Relaxed structures: RhCo6Pt

In RhCo6Pt, every Co atom was replaced by Cu or Ru. Each began in the structure of RhCo6Pt, and the atoms and the lattice relaxed within its symmetry.

RhCo6Pt (P-6m2), spin-polarized, relaxed in r2SCAN:
{"group": "P-6m2", "cell": {"a": 5.167, "c": 4.088}, "sites": [["Co", "3j", 0.5085, 0.0171, 0], ["Co", "3k", 0.3479, 0.174, 0.5], ["Pt", "1d", "1/3", "2/3", 0.5], ["Rh", "1a", 0, 0, 0]]}

RhCo6Pt (P-6m2), spin-polarized, relaxed in HSE06:
{"group": "P-6m2", "cell": {"a": 5.357, "c": 4.192}, "sites": [["Co", "3j", 0.5087, 0.0174, 0], ["Co", "3k", 0.3309, 0.1655, 0.5], ["Pt", "1d", "1/3", "2/3", 0.5], ["Rh", "1a", 0, 0, 0]]}

RhCu6Pt (P-6m2), relaxed in r2SCAN:
{"group": "P-6m2", "cell": {"a": 5.202, "c": 4.206}, "sites": [["Cu", "3j", 0.5042, 0.0083, 0], ["Cu", "3k", 0.3366, 0.1683, 0.5], ["Pt", "1d", "1/3", "2/3", 0.5], ["Rh", "1a", 0, 0, 0]]}

RhCu6Pt (P-6m2), relaxed in HSE06:
{"group": "P-6m2", "cell": {"a": 5.247, "c": 4.24}, "sites": [["Cu", "3j", 0.5029, 0.0058, 0], ["Cu", "3k", 0.3348, 0.1674, 0.5], ["Pt", "1d", "1/3", "2/3", 0.5], ["Rh", "1a", 0, 0, 0]]}

RhRu6Pt (P-6m2), relaxed in PBEsol:
{"group": "P-6m2", "cell": {"a": 5.404, "c": 4.28}, "sites": [["Pt", "1d", "1/3", "2/3", 0.5], ["Rh", "1a", 0, 0, 0], ["Ru", "3j", 0.5016, 0.0032, 0], ["Ru", "3k", 0.3327, 0.1664, 0.5]]}

RhRu6Pt (P-6m2), relaxed in HSE06:
{"group": "P-6m2", "cell": {"a": 5.395, "c": 4.262}, "sites": [["Pt", "1d", "1/3", "2/3", 0.5], ["Rh", "1a", 0, 0, 0], ["Ru", "3j", 0.5013, 0.0025, 0], ["Ru", "3k", 0.3314, 0.1657, 0.5]]}

RhRu6Pt (P-6m2), held on the lattice of RhCo6Pt, relaxed in r2SCAN:
{"group": "P-6m2", "cell": {"a": 5.168, "c": 4.089}, "sites": [["Pt", "1d", "1/3", "2/3", 0.5], ["Rh", "1a", 0, 0, 0], ["Ru", "3j", 0.5014, 0.0028, 0], ["Ru", "3k", 0.3326, 0.1663, 0.5]]}

RhRu6Pt (P-6m2), held on the lattice of RhCo6Pt, relaxed in PBEsol:
{"group": "P-6m2", "cell": {"a": 5.114, "c": 4.069}, "sites": [["Pt", "1d", "1/3", "2/3", 0.5], ["Rh", "1a", 0, 0, 0], ["Ru", "3j", 0.5013, 0.0027, 0], ["Ru", "3k", 0.3326, 0.1663, 0.5]]}

RhRu6Pt (P-6m2), held on the lattice of RhCo6Pt, relaxed in HSE06:
{"group": "P-6m2", "cell": {"a": 5.356, "c": 4.183}, "sites": [["Pt", "1d", "1/3", "2/3", 0.5], ["Rh", "1a", 0, 0, 0], ["Ru", "3j", 0.5014, 0.0027, 0], ["Ru", "3k", 0.3315, 0.1658, 0.5]]}
